Hexagonal ZrCrAlC from first principles

The starting structure is that of Zr2AlC (P6_3/mmc), with half of the Zr replaced by Cr in one ordered arrangement.

Our DFT code relaxed the cell in PBEsol, with our DFT code's soft PAW datasets, plane waves to 420 eV, Gaussian smearing of 0.1 eV. That geometry also served for the hybrid HSE06 (our DFT code). A copy was also relaxed with the machine-learned potential MACE-MPA-0.

Computing times, on virtual CPUs of a shared AMD EPYC server
Method | k-points | One run
PBEsol (our DFT code) | 14×14×3 | 48 s on 1 CPU
r2SCAN (VASP) | 14×14×3 | not given
HSE06 (our DFT code) | 13×13×3 | 44 s on 12 CPUs
MACE-MPA-0 | n/a | under 1 s on 1 CPU
PBEsol+DMFT (w2dynamics) | 12×12×2 | not given
One run is the wall time to compute the 8-atom cell from scratch, at fixed geometry with those k-points, plus any analysis of its bands, orbitals and charges, which differs between methods. DMFT's k-points and times are for primitive cells, which can have fewer atoms, and one run covers its bands and all the iterations of its loop.

The formation energy's elemental references include diamond-cubic C. HSE06 tends to make a metal's bands too wide and its moments too large, so a GGA is often nearer to measurement. Bulk ZrCrAlC was computed with parallel spins. At its relaxed geometry under PBEsol, the lower of two antiparallel starts ends within 15 meV per magnetic atom, so the true order is left open.

Formation energy (eV/atom): PBEsol gives −0.335, MACE-MPA-0 gives −0.312
Spin moment per atom (μB): PBEsol gives 0.31, HSE06 gives 0.44
Volume per atom (Å³): PBEsol gives 13.92, MACE-MPA-0 gives 13.85
Bulk modulus (GPa): PBEsol gives 124, MACE-MPA-0 gives 155

It has no band gap in PBEsol, and the states at the Fermi level are mainly Cr d and Zr d. It has none in HSE06 either. Dynamical mean-field theory (PBEsol+DMFT in w2dynamics; U = 4.5 eV and J = 0.7 eV on Cr d) describes the paramagnet at 600 K. Such results depend on U and J. The paramagnet is a metal whose quasiparticles are damped, so its mass enhancement is rough. It has a mass enhancement of 1.4 and unscreened d moments of up to 0.8 μB.

At 0 K, PBEsol finds no imaginary vibration at the zone centre.

data_ZrCrAlC
_symmetry_space_group_name_H-M 'P-6m2'
_symmetry_Int_Tables_number 187
_cell_length_a 3.071
_cell_length_b 3.071
_cell_length_c 13.643
_cell_angle_alpha 90
_cell_angle_beta 90
_cell_angle_gamma 120
loop_
_atom_site_label
_atom_site_fract_x
_atom_site_fract_y
_atom_site_fract_z
C1 0 0 0.2185
Al1 0.3333 0.6667 0.5
Al2 0.6667 0.3333 0
Cr1 0.3333 0.6667 0.1516
Zr1 0.6667 0.3333 0.3217